Trigonal Sr8AgN4 from first principles

This crystal was built from Sr8AuN4 (R-3m) by replacing Au by Ag.

How was it computed?
The geometry is from r2SCAN (VASP, 520 eV cutoff) under symmetry constraints. Values from PBEsol (VASP) and the machine-learned potential PET-OMAD-S follow a separate relaxation.

Computing times, on virtual CPUs of a shared Intel Xeon server
Method | k-points | One run
r2SCAN (VASP) | 5×5×5 | 3.4 min on 16 CPUs
PBEsol (VASP) | 5×5×5 | 2.7 min on 4 CPUs
PET-OMAD-S | n/a | under 1 s on 1 CPU
One run is the wall time to compute the 13-atom cell from scratch, at fixed geometry with those k-points, plus any analysis of its bands, orbitals and charges, which differs between methods.

The density of states is a broadened average over interpolated bands, and can be 20% or more from the value at the Fermi level itself.

Where are the atoms?
The crystal is trigonal, R-3m (No. 166, hexagonal axes), with a = 7.726 Å, c = 21.908 Å. Its sites are N 3b (0, 0, 1/2), 9d (0, 1/2, 1/2); Sr 6c (0, 0, 0.2289), 18h (0.1669, 0.3339, 0.1046); Ag 3a (0, 0, 0).

What does the calculation predict?
Method | Formation energy (eV/atom) | Volume per atom (Å³) | Bulk modulus (GPa) | Density of states within 0.4 eV of E_F (states/eV per atom)
r2SCAN | −0.646 | 29.04 | n/a | 0.24
PBEsol | −0.575 | 28.08 | n/a | 0.28
PET-OMAD-S | −0.556 | 28.44 | 24 | n/a

It has no band gap in r2SCAN, and the states at the Fermi level are mainly Sr d, N p and Sr p.

What is known of its stability?
At 0 K, PET-OMAD-S finds no imaginary vibration at the zone centre.